Relaxed structures: TiMo2

Films of TiMo2 with (110) faces were cut to different thicknesses. Each has the bulk's composition, and bare surfaces. The in-plane lattice was held at the bulk's, and all atoms relaxed.

TiMo2 (I4/mmm), relaxed in r2SCAN:
{"group": "I4/mmm", "cell": {"a": 3.136, "c": 9.578}, "sites": [["Mo", "4e", 0, 0, 0.3264], ["Ti", "2a", 0, 0, 0]]}

TiMo2 (I4/mmm), relaxed in r2SCAN+SOC:
{"group": "I4/mmm", "cell": {"a": 3.136, "c": 9.579}, "sites": [["Mo", "4e", 0, 0, 0.3264], ["Ti", "2a", 0, 0, 0]]}

The (110) surface of TiMo2 (I4/mmm), 4.4 Å film, relaxed in r2SCAN:
6
Lattice="5.2777 0.0042 0 -1.8668 4.0232 0 0 0 15.2011" pbc="T T F"
Mo 1.527 0.709 6.588
Ti -0.933 2.012 6.622
Mo 1.884 3.319 6.588
Ti 0 0 8.579
Mo 2.817 1.307 8.613
Mo 0.594 2.72 8.613

The (110) surface of TiMo2 (I4/mmm), 4.4 Å film, relaxed in PBEsol:
6
Lattice="5.2283 -0.001 0 -1.8532 3.994 0 0 0 15.2011" pbc="T T F"
Mo 1.504 0.698 6.596
Ti -0.927 1.997 6.609
Mo 1.871 3.295 6.596
Ti 0 0 8.592
Mo 2.797 1.298 8.605
Mo 0.578 2.695 8.605

The (110) surface of TiMo2 (I4/mmm), 4.4 Å film, relaxed in r2SCAN+SOC:
6
Lattice="5.2786 0.0043 0 -1.867 4.0236 0 0 0 15.2011" pbc="T T F"
Mo 1.528 0.709 6.587
Ti -0.933 2.012 6.619
Mo 1.884 3.319 6.587
Ti 0 0 8.582
Mo 2.817 1.307 8.614
Mo 0.595 2.721 8.614

The (110) surface of TiMo2 (I4/mmm), 6.6 Å film, relaxed in r2SCAN:
9
Lattice="5.2777 0.0042 0 -1.8668 4.0232 0 0 0 17.4021" pbc="T T F"
Ti -0.933 2.012 6.542
Mo 1.537 0.713 6.551
Mo 1.874 3.314 6.551
Ti 0 0 8.701
Mo 2.854 1.324 8.701
Mo 0.557 2.703 8.701
Mo 1.537 0.713 10.851
Ti -0.933 2.012 10.861
Mo 1.874 3.314 10.851

The (110) surface of TiMo2 (I4/mmm), 6.6 Å film, relaxed in PBEsol:
9
Lattice="5.2283 -0.001 0 -1.8532 3.994 0 0 0 17.4021" pbc="T T F"
Ti -0.927 1.997 6.541
Mo 1.512 0.702 6.57
Mo 1.863 3.291 6.57
Ti 0 0 8.701
Mo 2.834 1.315 8.701
Mo 0.541 2.678 8.701
Mo 1.512 0.702 10.832
Mo 1.863 3.291 10.832
Ti -0.927 1.997 10.861

The (110) surface of TiMo2 (I4/mmm), 6.6 Å film, relaxed in r2SCAN+SOC:
9
Lattice="5.2786 0.0043 0 -1.867 4.0236 0 0 0 17.4021" pbc="T T F"
Ti -0.933 2.012 6.54
Mo 1.537 0.713 6.551
Mo 1.875 3.315 6.551
Ti 0 0 8.701
Mo 2.855 1.325 8.701
Mo 0.557 2.703 8.701
Mo 1.537 0.713 10.851
Ti -0.933 2.012 10.862
Mo 1.875 3.315 10.851

The (110) surface of TiMo2 (I4/mmm), 8.8 Å film, relaxed in r2SCAN:
12
Lattice="5.2777 0.0042 0 -1.8668 4.0232 0 0 0 19.6032" pbc="T T F"
Mo 1.542 0.716 6.55
Mo 1.869 3.312 6.55
Ti -0.933 2.012 6.583
Ti 0 0 8.68
Mo 2.846 1.321 8.685
Mo 0.565 2.707 8.685
Mo 1.498 0.695 10.918
Ti -0.933 2.012 10.923
Mo 1.913 3.332 10.918
Ti 0 0 13.02
Mo 2.802 1.3 13.054
Mo 0.609 2.727 13.054

The (110) surface of TiMo2 (I4/mmm), 8.8 Å film, relaxed in PBEsol:
12
Lattice="5.2283 -0.001 0 -1.8532 3.994 0 0 0 19.6032" pbc="T T F"
Mo 1.517 0.704 6.574
Ti -0.927 1.997 6.592
Mo 1.858 3.289 6.574
Ti 0 0 8.684
Mo 2.824 1.31 8.695
Mo 0.551 2.683 8.695
Mo 1.477 0.686 10.908
Ti -0.927 1.997 10.919
Mo 1.898 3.307 10.908
Ti 0 0 13.012
Mo 2.785 1.292 13.029
Mo 0.59 2.701 13.029

The (110) surface of TiMo2 (I4/mmm), 8.8 Å film, relaxed in r2SCAN+SOC:
12
Lattice="5.2786 0.0043 0 -1.867 4.0236 0 0 0 19.6032" pbc="T T F"
Mo 1.542 0.716 6.55
Ti -0.933 2.012 6.581
Mo 1.869 3.312 6.55
Ti 0 0 8.68
Mo 2.847 1.321 8.686
Mo 0.565 2.707 8.686
Mo 1.498 0.695 10.918
Ti -0.933 2.012 10.924
Mo 1.914 3.333 10.918
Ti 0 0 13.022
Mo 2.803 1.3 13.053
Mo 0.609 2.727 13.053

The (110) surface of TiMo2 (I4/mmm), 11.0 Å film, relaxed in r2SCAN:
15
Lattice="5.2777 0.0042 0 -1.8668 4.0232 0 0 0 21.8043" pbc="T T F"
Mo 1.546 0.718 6.534
Mo 1.864 3.31 6.534
Ti -0.933 2.012 6.565
Ti 0 0 8.685
Mo 2.847 1.321 8.68
Mo 0.564 2.706 8.68
Mo 1.506 0.699 10.902
Ti -0.933 2.012 10.902
Mo 1.905 3.329 10.902
Ti 0 0 13.12
Mo 2.847 1.321 13.124
Mo 0.564 2.706 13.124
Ti -0.933 2.012 15.239
Mo 1.546 0.718 15.27
Mo 1.864 3.31 15.27

The (110) surface of TiMo2 (I4/mmm), 11.0 Å film, relaxed in PBEsol:
15
Lattice="5.2283 -0.001 0 -1.8532 3.994 0 0 0 21.8043" pbc="T T F"
Mo 1.521 0.706 6.567
Ti -0.927 1.997 6.581
Mo 1.854 3.287 6.567
Ti 0 0 8.697
Mo 2.827 1.312 8.698
Mo 0.549 2.681 8.698
Mo 1.484 0.689 10.902
Ti -0.927 1.997 10.902
Mo 1.891 3.304 10.902
Ti 0 0 13.108
Mo 2.827 1.312 13.107
Mo 0.549 2.681 13.107
Mo 1.521 0.706 15.237
Ti -0.927 1.997 15.223
Mo 1.854 3.287 15.237

The (110) surface of TiMo2 (I4/mmm), 11.0 Å film, relaxed in r2SCAN+SOC:
15
Lattice="5.2786 0.0043 0 -1.867 4.0236 0 0 0 21.8043" pbc="T T F"
Mo 1.546 0.718 6.534
Mo 1.865 3.31 6.534
Ti -0.933 2.012 6.564
Ti 0 0 8.684
Mo 2.848 1.322 8.68
Mo 0.564 2.706 8.68
Mo 1.506 0.699 10.902
Ti -0.933 2.012 10.902
Mo 1.906 3.329 10.902
Ti 0 0 13.12
Mo 2.848 1.322 13.124
Mo 0.564 2.706 13.124
Ti -0.933 2.012 15.24
Mo 1.546 0.718 15.27
Mo 1.865 3.31 15.27
